Pb2AlTaO6 (P4/mmm)

Pb2AlTaO6 was modelled from Sn2AlTaO6 (P4/mmm; itself made from PbTiO3 by substitution) by replacing Sn by Pb.

Method
VASP relaxed the cell in PBEsol, with PBE PAW potentials (O, Al, Ta_pv, Pb_d), a 520 eV cutoff, Gaussian smearing of 0.02 eV. That geometry also served for the hybrid PBE0@PBE (GPAW). A copy was also relaxed with the machine-learned potential MACE-MPA-0.

Computing times, on virtual CPUs of a shared server
Method | k-points | One run
PBEsol (VASP) | 6×6×3 | not given
TPSS (VASP) | 6×6×3 | not given
PBE0@PBE (GPAW) | 3×3×2 | 2 min on 4 CPUs
MACE-MPA-0 | n/a | under 1 s on 1 CPU
One run is the wall time to compute the 10-atom cell from scratch, at fixed geometry with those k-points, plus any analysis of its bands, orbitals and charges, which differs between methods.

Spin-orbit coupling is left out of the properties listed below, though the crystal holds Pb.

Properties
Property | Method and value
Band gap (eV) | PBEsol gives 1.41, PBE0@PBE gives 3.53
Formation energy (eV/atom) | PBEsol gives −2.306, MACE-MPA-0 gives −2.348
Volume per atom (Å³) | PBEsol gives 12.17, MACE-MPA-0 gives 12.71
Bulk modulus (GPa) | MACE-MPA-0 gives 170
Harmonic-mean hole mass (m_e) | PBEsol gives 0.46

In PBEsol the gap is direct; the valence edge is mainly O p and Pb s; the conduction edge is mainly Ta d.

Stability
At 0 K, MACE-MPA-0 finds it unstable, with imaginary vibration at the zone centre (down to 44i cm⁻¹).

Structure
data_Pb2AlTaO6
_symmetry_space_group_name_H-M 'P4/mmm'
_symmetry_Int_Tables_number 123
_cell_length_a 3.946
_cell_length_b 3.946
_cell_length_c 7.815
_cell_angle_alpha 90
_cell_angle_beta 90
_cell_angle_gamma 90
loop_
_atom_site_label
_atom_site_fract_x
_atom_site_fract_y
_atom_site_fract_z
O1 0 0.5 0
O2 0.5 0.5 0.254
O3 0 0.5 0.5
Al1 0.5 0.5 0.5
Pb1 0 0 0.2838
Ta1 0.5 0.5 0